Relaxed structures: ScGa3Al2N6

In ScGa3Al2N6, one Ga atom in 12 (site 1 of 2) was replaced by Zn or Ge. All runs used one cell of 48 atoms, in which the atoms and the lattice relaxed.

Zn substituting for Ga (site 1 of 2) in ScGa3Al2N6 (P-4m2), 1 in 12, spin-polarized, relaxed in r2SCAN:
48
Lattice="0 6.3876 0 -6.3756 0 0 3.1878 -3.1938 13.6122" pbc="T T T"
Sc -4.782 1.594 0.008
Sc -1.594 1.594 0.008
Sc -4.782 4.794 0.008
Sc -1.594 4.794 0.008
N -4.789 0 1.324
N -1.587 0 1.324
N -4.782 3.194 1.319
N -1.593 3.194 1.319
Ga -3.188 0 2.45
Ga 0 0 2.459
Ga -3.188 3.194 2.455
Ga 0 3.194 2.457
N -3.188 1.596 3.593
N 0 1.597 3.595
N -3.188 4.792 3.593
N 0 4.79 3.595
Al -4.782 1.596 4.629
Al -1.593 1.596 4.629
Al -4.782 4.791 4.629
Al -1.593 4.791 4.629
N -4.782 0 5.666
N -1.593 0 5.666
N -4.784 3.194 5.66
N -1.592 3.194 5.66
Ga -3.188 0 6.806
Ga 0 0 6.805
Ga -3.188 3.194 6.793
Ga 0 3.194 6.801
N -3.188 -1.605 7.926
N 0 -1.598 7.937
N -3.188 1.605 7.926
N 0 1.598 7.937
Al -1.596 -1.599 8.977
Al 1.596 -1.599 8.977
Al -1.596 1.599 8.977
Al 1.596 1.599 8.977
N -1.635 0 9.984
N 1.635 0 9.984
N -1.595 3.194 10.013
N 1.595 3.194 10.013
Ga -3.188 0 11.177
Zn 0 0 11.183
Ga -3.188 3.194 11.16
Ga 0 3.194 11.151
N 0 -1.654 12.343
N -3.188 -1.601 12.298
N -3.188 1.601 12.298
N 0 1.654 12.343

Zn substituting for Ga (site 1 of 2) in ScGa3Al2N6 (P-4m2), 1 in 12, spin-polarized, relaxed in PBEsol:
48
Lattice="0 6.3856 0 -6.3768 0 0 3.1884 -3.1928 13.5909" pbc="T T T"
Sc -4.782 1.594 0.004
Sc -1.595 1.594 0.004
Sc -4.782 4.791 0.004
Sc -1.595 4.791 0.004
N -4.789 0 1.31
N -1.587 0 1.31
N -4.783 3.193 1.306
N -1.594 3.193 1.306
Ga -3.188 0 2.434
Ga 0 0 2.443
Ga -3.188 3.193 2.44
Ga 0 3.193 2.442
N -3.188 1.595 3.577
N 0 1.597 3.58
N -3.188 4.79 3.577
N 0 4.789 3.58
Al -4.783 1.596 4.617
Al -1.594 1.596 4.617
Al -4.783 4.79 4.617
Al -1.594 4.79 4.617
N -4.783 0 5.657
N -1.594 0 5.657
N -4.785 3.193 5.652
N -1.592 3.193 5.652
Ga -3.188 0 6.797
Ga 0 0 6.795
Ga -3.188 3.193 6.785
Ga 0 3.193 6.792
N -3.188 -1.604 7.916
N 0 -1.597 7.925
N -3.188 1.604 7.916
N 0 1.597 7.925
Al -1.596 -1.596 8.97
Al 1.596 -1.596 8.97
Al -1.596 1.596 8.97
Al 1.596 1.596 8.97
N -1.63 0 9.984
N 1.63 0 9.984
N -1.595 3.193 10.007
N 1.595 3.193 10.007
Ga -3.188 3.193 11.15
Ga 0 3.193 11.143
Ga -3.188 0 11.164
Zn 0 0 11.175
N 0 -1.651 12.331
N -3.188 -1.602 12.289
N -3.188 1.602 12.289
N 0 1.651 12.331

Ge substituting for Ga (site 1 of 2) in ScGa3Al2N6 (P-4m2), 1 in 12, relaxed in r2SCAN:
48
Lattice="0 6.3813 0 -6.3906 0 0 3.1953 -3.1907 13.5902" pbc="T T T"
Sc -4.795 1.597 0.022
Sc -1.595 1.597 0.022
Sc -4.795 4.784 0.022
Sc -1.595 4.784 0.022
N -4.792 0 1.315
N -1.599 0 1.315
N -4.791 3.191 1.321
N -1.599 3.191 1.321
Ga -3.195 0 2.448
Ga 0 0 2.449
Ga 0 3.191 2.448
Ga -3.195 3.191 2.452
N -3.195 1.594 3.593
N 0 1.597 3.593
N -3.195 4.787 3.593
N 0 4.785 3.593
Al -4.792 1.595 4.621
Al -1.598 1.595 4.621
Al -4.792 4.786 4.621
Al -1.598 4.786 4.621
N -4.793 0 5.662
N -1.598 0 5.662
N -4.79 3.191 5.665
N -1.6 3.191 5.665
Ga -3.195 0 6.788
Ga 0 0 6.789
Ga -3.195 3.191 6.795
Ga 0 3.191 6.788
N -3.195 -1.587 7.941
N 0 -1.594 7.931
N -3.195 1.587 7.941
N 0 1.594 7.931
Al -1.595 -1.608 8.96
Al 1.595 -1.608 8.96
Al -1.595 1.608 8.96
Al 1.595 1.608 8.96
N -1.566 0 10.021
N 1.566 0 10.021
N -1.597 3.191 9.999
N 1.597 3.191 9.999
Ge 0 0 11.122
Ga 0 3.191 11.121
Ga -3.195 0 11.182
Ga -3.195 3.191 11.15
N 0 -1.528 12.207
N 0 1.528 12.207
N -3.195 -1.597 12.273
N -3.195 1.597 12.273

Ge substituting for Ga (site 1 of 2) in ScGa3Al2N6 (P-4m2), 1 in 12, relaxed in PBEsol:
48
Lattice="0 6.3826 0 -6.3938 0 0 3.1969 -3.1913 13.5673" pbc="T T T"
Sc -4.798 1.597 0.02
Sc -1.596 1.597 0.02
Sc -4.798 4.785 0.02
Sc -1.596 4.785 0.02
N -4.794 0 1.3
N -1.6 0 1.3
N -4.794 3.191 1.305
N -1.6 3.191 1.305
Ga -3.197 0 2.434
Ga 0 0 2.435
Ga -3.197 3.191 2.438
Ga 0 3.191 2.434
N -3.197 1.594 3.576
N 0 1.597 3.576
N -3.197 4.788 3.576
N 0 4.786 3.576
Al -4.795 1.596 4.608
Al -1.599 1.596 4.608
Al -4.795 4.787 4.608
Al -1.599 4.787 4.608
N -4.795 0 5.651
N -1.598 0 5.651
N -4.793 3.191 5.654
N -1.601 3.191 5.654
Ga -3.197 0 6.776
Ga 0 0 6.777
Ga -3.197 3.191 6.783
Ga 0 3.191 6.777
N -3.197 -1.588 7.927
N 0 -1.595 7.918
N -3.197 1.588 7.927
N 0 1.595 7.918
Al -1.597 -1.609 8.95
Al 1.597 -1.609 8.95
Al -1.597 1.609 8.95
Al 1.597 1.609 8.95
N -1.57 0 10.013
N 1.57 0 10.013
N -1.598 3.191 9.995
N 1.598 3.191 9.995
Ge 0 0 11.113
Ga -3.197 3.191 11.143
Ga 0 3.191 11.115
Ga -3.197 0 11.172
N 0 -1.531 12.204
N 0 1.531 12.204
N -3.197 -1.597 12.267
N -3.197 1.597 12.267
